Trigonal Cs2Sn2O3 from first principles

The starting structure is a calculated one from the Alexandria database (agm002177170).

Method
Our DFT code relaxed the cell in r2SCAN, with our DFT code's soft PAW datasets, plane waves to 500 eV, Gaussian smearing of 0.02 eV. A copy was also relaxed with the hybrid HSE06 (VASP) and PBEsol (VASP).

Computing times, on virtual CPUs of a shared AMD EPYC server
Method | k-points | One run
r2SCAN (our DFT code) | 5×5×5 | 21 s on 1 CPU
PBEsol (VASP) | 5×5×5 | not given
r2SCAN+rVV10 (our DFT code) | 5×5×5 | 15 s on 1 CPU
r2SCAN0 (our DFT code) | 3×3×3 | 50 s on 1 CPU
HSE06 (VASP) | 3×3×3 | not given
One run is the wall time to compute the 7-atom cell from scratch, at fixed geometry with those k-points, plus any analysis of its bands, orbitals and charges, which differs between methods. Semilocal runs correct the energies, forces and stresses of r2SCAN0 (our DFT code) and HSE06 (VASP) for a coarse k-mesh, and a single run's time leaves them out.

The HSE06 k-mesh is coarse, which can put its gap about 0.05 eV off.

Structure
The crystal is trigonal (R-3m). Its primitive cell in JSON:
{"lattice_angstrom": [[3.1224, 1.8027, 5.4403], [-3.1224, 1.8027, 5.4403], [0.0, -3.6055, 5.4403]], "species": ["O", "O", "O", "Sn", "Sn", "Cs", "Cs"], "fractional": [[0.0, 0.0, 0.5], [0.5, 0.0, 0.0], [0.0, 0.5, 0.0], [0.2285, 0.2285, 0.2285], [0.7715, 0.7715, 0.7715], [0.0, 0.0, 0.0], [0.5, 0.5, 0.5]]}

Properties
Property | Method and value
Band gap (eV) | r2SCAN gives 1.30, HSE06 gives 1.71, PBEsol gives 0.84
Formation energy (eV/atom) | r2SCAN gives −1.560, HSE06 gives −1.420, PBEsol gives −1.486
Volume per atom (Å³) | r2SCAN gives 26.25, HSE06 gives 26.61, PBEsol gives 25.54
Bulk modulus (GPa) | PBEsol gives 25

In r2SCAN the gap is direct; the valence edge is mainly O p, Sn p and Sn s; the conduction edge is mainly Sn p and Cs d. r2SCAN0 typically makes a semiconductor's gap 0.7 eV too wide. The hybrid r2SCAN0 in our DFT code disagrees on the band gap, giving 2.48 eV. The machine-learned potential MACE-MPA-0 disagrees on the volume per atom, giving 29.07 Å³.

Stability
At 0 K, r2SCAN finds no imaginary vibration at the zone centre, though GAM in the program VASP finds a vibration that is very soft or unstable.